Relaxed structures: ZrMnCoGe

In ZrMnCoGe, a fraction x of the Ge atoms was replaced by Si. Every composition used one cell of 12 atoms with 3 of these sites, and the atoms and the lattice relaxed.

ZrMnCoGe (started in F-43m), relaxed in HISS:
{"group": "Imm2", "cell": {"a": 4.22, "b": 4.221, "c": 5.97}, "sites": [["Co", "2b", 0, 0.5, 0.75], ["Ge", "2a", 0, 0, 0.4999], ["Mn", "2b", 0, 0.5, 0.25], ["Zr", "2a", 0, 0, 0]]}

Zr3Mn3Co3SiGe2 (Imm2), relaxed in PBEsol:
{"group": "Imm2", "cell": {"a": 4.2, "b": 12.599, "c": 5.942}, "sites": [["Co", "2b", 0, 0.5, 0.2436], ["Co", "4d", 0, 0.1643, 0.2533], ["Ge", "4d", 0, 0.334, 0.4997], ["Mn", "2b", 0, 0.5, 0.7562], ["Mn", "4d", 0, 0.1643, 0.7467], ["Si", "2a", 0, 0, 0.5008], ["Zr", "2a", 0, 0, 0.0002], ["Zr", "4d", 0, 0.3326, 0.9999]]}

Zr3Mn3Co3SiGe2 (Imm2), relaxed in HISS:
{"group": "Imm2", "cell": {"a": 4.203, "b": 12.604, "c": 5.945}, "sites": [["Co", "2b", 0, 0.5, 0.2445], ["Co", "4d", 0, 0.1647, 0.2529], ["Ge", "4d", 0, 0.3337, 0.4997], ["Mn", "2b", 0, 0.5, 0.755], ["Mn", "4d", 0, 0.1648, 0.7475], ["Si", "2a", 0, 0, 0.5005], ["Zr", "2a", 0, 0, 0.0006], ["Zr", "4d", 0, 0.3331, 0.9997]]}

Zr3Mn3Co3Si2Ge (Imm2), relaxed in PBEsol:
{"group": "Imm2", "cell": {"a": 4.183, "b": 12.547, "c": 5.918}, "sites": [["Co", "2a", 0, 0, 0.7439], ["Co", "4d", 0, 0.3313, 0.753], ["Ge", "2b", 0, 0.5, 0.5005], ["Mn", "2a", 0, 0, 0.2561], ["Mn", "4d", 0, 0.3313, 0.2471], ["Si", "4d", 0, 0.1673, 0.4996], ["Zr", "2b", 0, 0.5, 0.0002], ["Zr", "4d", 0, 0.166, 0.9999]]}

ZrMnCoSi (F-43m), relaxed in r2SCAN:
{"group": "F-43m", "cell": {"a": 5.923}, "sites": [["Co", "4d", 0.25, 0.25, 0.75], ["Mn", "4c", 0.25, 0.25, 0.25], ["Si", "4a", 0, 0, 0], ["Zr", "4b", 0, 0, 0.5]]}

ZrMnCoSi (F-43m), relaxed in PBEsol:
{"group": "F-43m", "cell": {"a": 5.891}, "sites": [["Co", "4c", 0.25, 0.25, 0.25], ["Mn", "4d", 0.25, 0.25, 0.75], ["Si", "4b", 0, 0, 0.5], ["Zr", "4a", 0, 0, 0]]}

ZrMnCoSi (F-43m), relaxed in HISS:
{"group": "F-43m", "cell": {"a": 5.893}, "sites": [["Co", "4d", 0.25, 0.25, 0.75], ["Mn", "4c", 0.25, 0.25, 0.25], ["Si", "4a", 0, 0, 0], ["Zr", "4b", 0, 0, 0.5]]}
